Relaxed structures: Sn4SiGe3

In Sn4SiGe3, every Sn atom was replaced by Mg, Pt or Hg. Each began in the structure of Sn4SiGe3, and the atoms and the lattice relaxed within its symmetry.

Pt4SiGe3 (Pmm2), unstable to distortion according to a learned potential, relaxed in PBEsol (VASP):
{"group": "Pmm2", "cell": {"a": 2.777, "b": 3.934, "c": 14.362}, "sites": [["Ge", "1a", 0, 0, 0.9878], ["Ge", "1b", 0, 0.5, 0.8803], ["Ge", "1c", 0.5, 0, 0.64], ["Pt", "1a", 0, 0, 0.5034], ["Pt", "1b", 0, 0.5, 0.388], ["Pt", "1c", 0.5, 0, 0.1236], ["Pt", "1d", 0.5, 0.5, 0.2393], ["Si", "1d", 0.5, 0.5, 0.7376]]}

Hg4SiGe3 (Pmm2), unstable to distortion according to a learned potential, relaxed in PBEsol (VASP):
{"group": "Pmm2", "cell": {"a": 3.787, "b": 3.902, "c": 14.307}, "sites": [["Ge", "1a", 0, 0, 0.9626], ["Ge", "1b", 0, 0.5, 0.8609], ["Ge", "1c", 0.5, 0, 0.664], ["Hg", "1a", 0, 0, 0.5354], ["Hg", "1b", 0, 0.5, 0.39], ["Hg", "1c", 0.5, 0, 0.0906], ["Hg", "1d", 0.5, 0.5, 0.2363], ["Si", "1d", 0.5, 0.5, 0.7602]]}

Pt4SiGe3 (Pmm2), held on the lattice of Sn4SiGe3, relaxed in r2SCAN (VASP):
{"group": "Pmm2", "cell": {"a": 4.29, "b": 4.3, "c": 12.273}, "sites": [["Ge", "1a", 0, 0, 0.9584], ["Ge", "1b", 0, 0.5, 0.3969], ["Ge", "1c", 0.5, 0, 0.1523], ["Pt", "1a", 0, 0, 0.5069], ["Pt", "1b", 0, 0.5, 0.8566], ["Pt", "1c", 0.5, 0, 0.6246], ["Pt", "1d", 0.5, 0.5, 0.7346], ["Si", "1d", 0.5, 0.5, 0.2696]]}

Pt4SiGe3 (Pmm2), held on the lattice of Sn4SiGe3, relaxed in PBEsol (VASP):
{"group": "Pmm2", "cell": {"a": 4.263, "b": 4.3, "c": 12.236}, "sites": [["Ge", "1a", 0, 0, 0.9285], ["Ge", "1b", 0, 0.5, 0.4099], ["Ge", "1c", 0.5, 0, 0.1782], ["Pt", "1a", 0, 0, 0.5141], ["Pt", "1b", 0, 0.5, 0.8341], ["Pt", "1c", 0.5, 0, 0.6214], ["Pt", "1d", 0.5, 0.5, 0.7232], ["Si", "1d", 0.5, 0.5, 0.2907]]}
